Relaxed structures: Pt3Ni

In Pt3Ni, every Pt atom was replaced by Cu, Ru, Ag or Ir. Each began in the structure of Pt3Ni, and the atoms and the lattice relaxed within its symmetry.

Cu3Ni (P4/mmm), relaxed in PBEsol (GPAW):
{"group": "P4/mmm", "cell": {"a": 2.508, "c": 7.077}, "sites": [["Cu", "1b", 0, 0, 0.5], ["Cu", "2h", 0.5, 0.5, 0.2451], ["Ni", "1a", 0, 0, 0]]}

Cu3Ni (P4/mmm), relaxed in MS-B86bl (VASP):
{"group": "P4/mmm", "cell": {"a": 2.528, "c": 6.988}, "sites": [["Cu", "1b", 0, 0, 0.5], ["Cu", "2h", 0.5, 0.5, 0.2454], ["Ni", "1a", 0, 0, 0]]}

Ru3Ni (P4/mmm), relaxed in r2SCAN (VASP):
{"group": "P4/mmm", "cell": {"a": 2.648, "c": 7.354}, "sites": [["Ni", "1a", 0, 0, 0], ["Ru", "1b", 0, 0, 0.5], ["Ru", "2h", 0.5, 0.5, 0.2417]]}

Ru3Ni (P4/mmm), relaxed in MS-B86bl (VASP):
{"group": "P4/mmm", "cell": {"a": 2.645, "c": 7.329}, "sites": [["Ni", "1a", 0, 0, 0], ["Ru", "1b", 0, 0, 0.5], ["Ru", "2h", 0.5, 0.5, 0.2418]]}

Ag3Ni (P4/mmm), relaxed in r2SCAN (VASP):
{"group": "P4/mmm", "cell": {"a": 2.85, "c": 7.633}, "sites": [["Ag", "1b", 0, 0, 0.5], ["Ag", "2h", 0.5, 0.5, 0.2255], ["Ni", "1a", 0, 0, 0]]}

Ag3Ni (P4/mmm), relaxed in MS-B86bl (VASP):
{"group": "P4/mmm", "cell": {"a": 2.837, "c": 7.655}, "sites": [["Ag", "1b", 0, 0, 0.5], ["Ag", "2h", 0.5, 0.5, 0.2263], ["Ni", "1a", 0, 0, 0]]}

Ir3Ni (P4/mmm), relaxed in MS-B86bl (VASP):
{"group": "P4/mmm", "cell": {"a": 2.691, "c": 7.246}, "sites": [["Ir", "1b", 0, 0, 0.5], ["Ir", "2h", 0.5, 0.5, 0.2387], ["Ni", "1a", 0, 0, 0]]}

Ir3Ni (P4/mmm), held on the lattice of Pt3Ni, relaxed in PBEsol (GPAW):
{"group": "P4/mmm", "cell": {"a": 2.728, "c": 7.502}, "sites": [["Ir", "1b", 0, 0, 0.5], ["Ir", "2h", 0.5, 0.5, 0.2427], ["Ni", "1a", 0, 0, 0]]}

Ir3Ni (P4/mmm), held on the lattice of Pt3Ni, relaxed in r2SCAN (VASP):
{"group": "P4/mmm", "cell": {"a": 2.745, "c": 7.569}, "sites": [["Ir", "1b", 0, 0, 0.5], ["Ir", "2h", 0.5, 0.5, 0.2421], ["Ni", "1a", 0, 0, 0]]}

Ir3Ni (P4/mmm), held on the lattice of Pt3Ni, relaxed in MS-B86bl (VASP):
{"group": "P4/mmm", "cell": {"a": 2.722, "c": 7.528}, "sites": [["Ir", "1b", 0, 0, 0.5], ["Ir", "2h", 0.5, 0.5, 0.2429], ["Ni", "1a", 0, 0, 0]]}
